Relaxed structures: Pb3O4

In Pb3O4, one Pb atom in 12 (site 1 of 2) was replaced by Se, Pd or Ta. All runs used one cell of 28 atoms, in which the atoms and the lattice relaxed.

Se substituting for Pb (site 1 of 2) in Pb3O4 (Pbam), 1 in 12, relaxed in r2SCAN (doubtful):
28
Lattice="0.0994 -0.0042 6.9142 7.0465 -0.0584 3.5553 -0.0823 10.058 -0.0063" pbc="T T T"
Pb 0.139 7.009 1.654
Pb 3.42 1.988 1.841
O 2.4 4.057 1.813
Pb 3.399 8.201 1.801
O 1.219 9.059 1.914
O 0.974 1.973 3.381
Pb 3.549 4.987 3.526
O 2.617 6.889 3.526
O 4.511 3.044 3.557
O 5.882 7.826 3.585
Pb 0.24 3.292 5.079
Pb 6.797 3.004 5.248
Pb 3.83 7.978 5.201
Pb 3.596 1.781 5.299
O 2.394 4.068 5.263
O 4.646 5.813 5.29
O 1.043 9.511 5.272
O 5.811 0.986 5.44
Se 0.107 0.194 6.459
O 0.942 1.759 6.695
Pb 7.075 -0.045 6.826
O 4.571 3.081 6.945
Pb 3.541 4.993 7.003
O 2.583 6.91 7.041
O 5.973 8.134 6.988
O 4.773 5.757 8.679
Pb 6.832 6.837 8.72
O 5.997 0.691 8.845

Se substituting for Pb (site 1 of 2) in Pb3O4 (Pbam), 1 in 12, relaxed in PBEsol:
28
Lattice="0.0554 0.0017 6.8901 6.852 -0.0525 3.5009 -0.0767 9.9808 0.0027" pbc="T T T"
Pb 0.199 6.979 1.622
Pb 3.243 1.939 1.809
O 2.272 4.045 1.768
Pb 3.451 8.132 1.8
O 1.229 9.053 1.888
O 0.96 1.972 3.398
O 4.377 3.01 3.514
Pb 3.407 4.952 3.496
O 2.47 6.865 3.495
O 5.761 7.883 3.452
Pb 0.066 3.218 5.099
Pb 6.552 2.997 5.178
O 2.263 4.056 5.234
O 4.545 5.788 5.229
Pb 3.691 7.96 5.195
Pb 3.379 1.767 5.258
O 1.036 9.396 5.295
O 5.607 0.93 5.357
Se 0.065 0.128 6.51
O 0.914 1.752 6.71
Pb 6.875 -0.037 6.787
O 4.45 3.047 6.914
Pb 3.42 4.963 6.947
O 5.797 8.042 6.927
O 2.464 6.895 6.969
O 4.611 5.76 8.641
Pb 6.742 6.784 8.635
O 5.774 0.662 8.799

Se substituting for Pb (site 1 of 2) in Pb3O4 (Pbam), 1 in 12, relaxed in r2SCAN+rVV10:
28
Lattice="0.0684 -0.0007 6.8683 6.8885 -0.0509 3.5024 -0.0732 9.9461 -0.001" pbc="T T T"
Pb 0.201 6.905 1.649
Pb 3.276 1.93 1.801
O 2.298 4.023 1.769
Pb 3.422 8.135 1.769
O 1.227 8.992 1.89
O 0.947 1.974 3.386
O 4.396 2.994 3.507
Pb 3.447 4.937 3.482
O 2.534 6.845 3.477
O 5.775 7.754 3.519
Pb 0.11 3.251 5.074
Pb 3.767 7.938 5.148
Pb 3.43 1.738 5.236
Pb 6.581 3.019 5.193
O 2.29 4.042 5.214
O 4.565 5.753 5.23
O 1.036 9.383 5.267
O 5.65 0.958 5.362
Se 0.084 0.172 6.46
O 0.916 1.746 6.683
Pb 6.913 -0.034 6.763
O 4.463 3.033 6.884
Pb 3.438 4.947 6.929
O 5.844 8.025 6.928
O 2.495 6.87 6.965
O 4.66 5.703 8.604
Pb 6.758 6.751 8.641
O 5.828 0.689 8.774

Se substituting for Pb (site 1 of 2) in Pb3O4 (Pbam), 1 in 12, relaxed in HSE06:
28
Lattice="0.1047 0.0018 6.9084 7.2552 -0.056 3.5548 -0.0855 10.1005 0.0025" pbc="T T T"
Pb 0.009 7.07 1.685
O 2.555 4.061 1.839
Pb 3.326 8.226 1.815
Pb 3.624 2.038 1.861
O 1.179 9.052 1.948
O 0.996 1.953 3.342
Pb 3.682 5.005 3.536
O 2.725 6.874 3.542
O 4.661 3.094 3.58
O 6.01 7.859 3.619
Pb 0.421 3.336 5.027
Pb 7.102 2.978 5.22
Pb 3.889 7.965 5.212
O 1.019 9.584 5.244
Pb 3.834 1.819 5.317
O 2.538 4.069 5.261
O 4.732 5.841 5.309
O 6.037 1.043 5.454
Se 0.104 0.232 6.403
O 0.945 1.763 6.65
Pb 7.271 -0.037 6.815
O 4.689 3.128 6.963
Pb 3.662 5.013 7.023
O 6.132 8.22 6.975
O 2.69 6.892 7.051
O 4.889 5.767 8.691
Pb 6.88 6.884 8.735
O 6.21 0.716 8.806

Pd substituting for Pb (site 1 of 2) in Pb3O4 (Pbam), 1 in 12, relaxed in r2SCAN (doubtful):
{"group": "C2/m", "cell": {"a": 13.802, "b": 6.783, "c": 9.841, "beta": 90.8}, "sites": [["O", "4i", 0.0747, 0, 0.824], ["O", "4i", 0.0751, 0.5, 0.8091], ["O", "4i", 0.1706, 0.5, 0.3032], ["O", "4i", 0.1766, 0, 0.308], ["O", "8j", 0.0748, 0.2301, 0.0862], ["O", "8j", 0.1718, 0.2454, 0.5938], ["Pb", "2b", 0, 0.5, 0], ["Pb", "4i", 0.2467, 0.5, 0.4994], ["Pb", "8j", 0.0017, 0.2433, 0.693], ["Pb", "8j", 0.2469, 0.2489, 0.1849], ["Pd", "2a", 0, 0, 0]]}

Pd substituting for Pb (site 1 of 2) in Pb3O4 (Pbam), 1 in 12, relaxed in PBEsol:
{"group": "C2/m", "cell": {"a": 13.479, "b": 6.768, "c": 9.814, "beta": 90.53}, "sites": [["O", "4i", 0.0738, 0, 0.8221], ["O", "4i", 0.0757, 0.5, 0.8056], ["O", "4i", 0.1711, 0.5, 0.3009], ["O", "4i", 0.1783, 0, 0.3054], ["O", "8j", 0.0781, 0.2283, 0.083], ["O", "8j", 0.1676, 0.2445, 0.5918], ["Pb", "2b", 0, 0.5, 0], ["Pb", "4i", 0.2461, 0.5, 0.4996], ["Pb", "8j", 0.008, 0.2432, 0.3081], ["Pb", "8j", 0.242, 0.2504, 0.8162], ["Pd", "2a", 0, 0, 0]]}

Pd substituting for Pb (site 1 of 2) in Pb3O4 (Pbam), 1 in 12, relaxed in r2SCAN+rVV10:
{"group": "C2/m", "cell": {"a": 13.527, "b": 6.748, "c": 9.763, "beta": 90.55}, "sites": [["O", "4i", 0.0734, 0, 0.8205], ["O", "4i", 0.0743, 0.5, 0.8055], ["O", "4i", 0.172, 0.5, 0.3006], ["O", "4i", 0.1789, 0, 0.3052], ["O", "8j", 0.0779, 0.2303, 0.0838], ["O", "8j", 0.1684, 0.2447, 0.5919], ["Pb", "2b", 0, 0.5, 0], ["Pb", "4i", 0.2462, 0.5, 0.4996], ["Pb", "8j", 0.0062, 0.2434, 0.3098], ["Pb", "8j", 0.2442, 0.2505, 0.8176], ["Pd", "2a", 0, 0, 0]]}

Pd substituting for Pb (site 1 of 2) in Pb3O4 (Pbam), 1 in 12, relaxed in HSE06:
{"group": "C2/m", "cell": {"a": 14.198, "b": 6.759, "c": 9.833, "beta": 91.13}, "sites": [["O", "4i", 0.0764, 0.5, 0.8162], ["O", "4i", 0.0767, 0, 0.8303], ["O", "4i", 0.1679, 0.5, 0.3087], ["O", "4i", 0.1726, 0, 0.3136], ["O", "8j", 0.0694, 0.2303, 0.0897], ["O", "8j", 0.1777, 0.2468, 0.597], ["Pb", "2b", 0, 0.5, 0], ["Pb", "4i", 0.2474, 0.5, 0.4991], ["Pb", "8j", 0.0141, 0.2429, 0.6959], ["Pb", "8j", 0.2326, 0.2481, 0.1872], ["Pd", "2a", 0, 0, 0]]}

Ta substituting for Pb (site 1 of 2) in Pb3O4 (Pbam), 1 in 12, spin-polarized, relaxed in r2SCAN (doubtful):
{"group": "C2/m", "cell": {"a": 13.875, "b": 6.894, "c": 9.932, "beta": 90.59}, "sites": [["O", "4i", 0.0752, 0.5, 0.7966], ["O", "4i", 0.077, 0, 0.8274], ["O", "4i", 0.1689, 0.5, 0.3082], ["O", "4i", 0.1779, 0, 0.3111], ["O", "8j", 0.0777, 0.2133, 0.0854], ["O", "8j", 0.1719, 0.2443, 0.5909], ["Pb", "2b", 0, 0.5, 0], ["Pb", "4i", 0.2463, 0.5, 0.4996], ["Pb", "8j", 0.0102, 0.2418, 0.6896], ["Pb", "8j", 0.2401, 0.2491, 0.1876], ["Ta", "2a", 0, 0, 0]]}

Ta substituting for Pb (site 1 of 2) in Pb3O4 (Pbam), 1 in 12, spin-polarized, relaxed in PBEsol:
{"group": "C2/m", "cell": {"a": 13.516, "b": 6.88, "c": 9.917, "beta": 90.61}, "sites": [["O", "4i", 0.0747, 0.5, 0.7949], ["O", "4i", 0.0769, 0, 0.8261], ["O", "4i", 0.1692, 0.5, 0.3056], ["O", "4i", 0.1789, 0, 0.308], ["O", "8j", 0.0811, 0.2138, 0.0833], ["O", "8j", 0.1675, 0.2443, 0.5884], ["Pb", "2b", 0, 0.5, 0], ["Pb", "4i", 0.2463, 0.5, 0.4997], ["Pb", "8j", 0.001, 0.2419, 0.3092], ["Pb", "8j", 0.2488, 0.2506, 0.8125], ["Ta", "2a", 0, 0, 0]]}

Ta substituting for Pb (site 1 of 2) in Pb3O4 (Pbam), 1 in 12, spin-polarized, relaxed in r2SCAN+rVV10:
{"group": "C2/m", "cell": {"a": 13.566, "b": 6.861, "c": 9.855, "beta": 90.57}, "sites": [["O", "4i", 0.0734, 0.5, 0.7932], ["O", "4i", 0.0758, 0, 0.8241], ["O", "4i", 0.1702, 0.5, 0.3048], ["O", "4i", 0.1801, 0, 0.3076], ["O", "8j", 0.0808, 0.214, 0.0834], ["O", "8j", 0.1683, 0.2439, 0.5885], ["Pb", "2b", 0, 0.5, 0], ["Pb", "4i", 0.2459, 0.5, 0.4996], ["Pb", "8j", 0.0013, 0.2421, 0.6874], ["Pb", "8j", 0.249, 0.2493, 0.1853], ["Ta", "2a", 0, 0, 0]]}
